Relaxed structures: NaInSe2

Films of NaInSe2 with (11-20) faces were cut to different thicknesses. Each has the bulk's composition, and bare surfaces. The in-plane lattice was held at the bulk's, and all atoms relaxed.

The (11-20) surface of NaInSe2 (R-3m), 4.0 Å film, relaxed in r2SCAN (VASP):
8
Lattice="7.3198 -0.0203 0 -2.1638 6.5753 0 0 0 14.986" pbc="T T F"
Se 0.942 2.031 6.26
Se 4.214 4.524 6.26
Na 3.66 -0.01 6.68
In -1.082 3.288 7.402
In 0 0 7.584
Na 2.578 3.277 8.307
Se 5.296 1.236 8.726
Se -0.14 5.319 8.726

The (11-20) surface of NaInSe2 (R-3m), 6.0 Å film, relaxed in r2SCAN (VASP):
12
Lattice="7.3198 -0.0203 0 -2.1638 6.5753 0 0 0 16.972" pbc="T T F"
Na 3.66 -0.01 6.344
Se 0.861 1.722 6.412
Se 4.295 4.833 6.412
In -1.082 3.288 6.84
In 0 0 8.486
Se 4.957 1.452 8.486
Na 2.578 3.277 8.486
Se 0.199 5.103 8.486
In -1.082 3.288 10.132
Na 3.66 -0.01 10.628
Se 0.861 1.722 10.56
Se 4.295 4.833 10.56

The (11-20) surface of NaInSe2 (R-3m), 7.9 Å film, relaxed in r2SCAN (VASP):
16
Lattice="7.3198 -0.0203 0 -2.1638 6.5753 0 0 0 18.9581" pbc="T T F"
Se 0.906 2.028 6.027
Se 4.25 4.527 6.027
Na 3.66 -0.01 6.302
In -1.082 3.288 7.167
In 0 0 7.383
Na 2.578 3.277 8.177
Se 5.208 1.208 8.407
Se -0.052 5.347 8.407
Se 1.03 2.06 10.551
Se 4.126 4.495 10.551
Na 3.66 -0.01 10.781
In -1.082 3.288 11.575
In 0 0 11.791
Na 2.578 3.277 12.656
Se 5.332 1.24 12.931
Se -0.176 5.315 12.931

The (11-20) surface of NaInSe2 (R-3m), 9.9 Å film, relaxed in r2SCAN (VASP):
20
Lattice="7.3198 -0.0203 0 -2.1638 6.5753 0 0 0 20.9441" pbc="T T F"
Se 0.894 1.738 6.337
Se 4.262 4.817 6.337
Na 3.66 -0.01 6.406
In -1.082 3.288 6.888
In 0 0 8.273
Na 2.578 3.277 8.309
Se 5.022 1.523 8.479
Se 0.134 5.032 8.479
Na 3.66 -0.01 10.472
Se 0.982 1.636 10.472
In -1.082 3.288 10.472
Se 4.174 4.919 10.472
Se 5.022 1.523 12.465
Se 0.134 5.032 12.465
Na 2.578 3.277 12.635
In 0 0 12.671
In -1.082 3.288 14.056
Na 3.66 -0.01 14.538
Se 0.894 1.738 14.607
Se 4.262 4.817 14.607

The (11-20) surface of NaInSe2 (R-3m), 9.9 Å film, relaxed in PBEsol (VASP):
20
Lattice="7.3348 -0.0009 0 -2.1509 6.5361 0 0 0 20.9441" pbc="T T F"
Na 3.667 0 6.441
Se 0.888 1.715 6.362
Se 4.296 4.82 6.362
In -1.075 3.268 6.917
In 0 0 8.307
Na 2.592 3.268 8.297
Se 5.041 1.531 8.503
Se 0.143 5.004 8.503
Na 3.667 0 10.472
Se 0.981 1.617 10.472
In -1.075 3.268 10.472
Se 4.203 4.918 10.472
Se 5.041 1.531 12.441
Se 0.143 5.004 12.441
In 0 0 12.637
Na 2.592 3.268 12.647
In -1.075 3.268 14.027
Na 3.667 0 14.503
Se 0.888 1.715 14.582
Se 4.296 4.82 14.582
